Relaxed structures: MgPd3

A uniaxial stress strained MgPd3 along [001]. Positive strain is tensile. Indices refer to the conventional cell of the ordered crystal (Cmmm). On the tetragonal axes of the simpler crystal in which Mg and Pd aren't told apart, [001] is of the type <100>. The atoms and the rest of the lattice relaxed, so that the only stress is the imposed one.

MgPd3 (Cmmm), -1.2% uniaxial strain along [001], relaxed in PBE (VASP):
{"group": "Cmmm", "cell": {"a": 5.728, "b": 7.462, "c": 2.912}, "sites": [["Mg", "2a", 0, 0, 0], ["Pd", "2b", 0, 0.5, 0], ["Pd", "4f", 0.25, 0.25, 0.5]]}

MgPd3 (Cmmm), -2.4% uniaxial strain along [001], relaxed in PBE (VASP):
{"group": "Cmmm", "cell": {"a": 5.717, "b": 7.543, "c": 2.877}, "sites": [["Mg", "2a", 0, 0, 0], ["Pd", "2b", 0, 0.5, 0], ["Pd", "4f", 0.25, 0.25, 0.5]]}

MgPd3 (Cmmm), -3.6% uniaxial strain along [001], relaxed in PBE (VASP):
{"group": "Cmmm", "cell": {"a": 5.703, "b": 7.626, "c": 2.841}, "sites": [["Mg", "2a", 0, 0, 0], ["Pd", "2b", 0, 0.5, 0], ["Pd", "4f", 0.25, 0.25, 0.5]]}

MgPd3 (Cmmm), -3.6% uniaxial strain along [001], other dimensions held, relaxed in PBE (VASP):
{"group": "Cmmm", "cell": {"a": 5.74, "b": 7.379, "c": 2.841}, "sites": [["Mg", "2a", 0, 0, 0], ["Pd", "2b", 0, 0.5, 0], ["Pd", "4f", 0.25, 0.25, 0.5]]}
